Relaxed structures: UCo4B

In UCo4B, every Co atom was replaced by Fe, Ru or Pt. Each began in the structure of UCo4B, and the atoms and the lattice relaxed within its symmetry.

UFe4B (P6/mmm), spin-polarized, unstable to distortion according to a learned potential, relaxed in PBEsol (doubtful):
{"group": "P6/mmm", "cell": {"a": 4.837, "c": 6.831}, "sites": [["B", "2d", "1/3", "2/3", 0.5], ["Fe", "2c", "1/3", "2/3", 0], ["Fe", "6i", 0, 0.5, 0.2828], ["U", "1a", 0, 0, 0], ["U", "1b", 0, 0, 0.5]]}
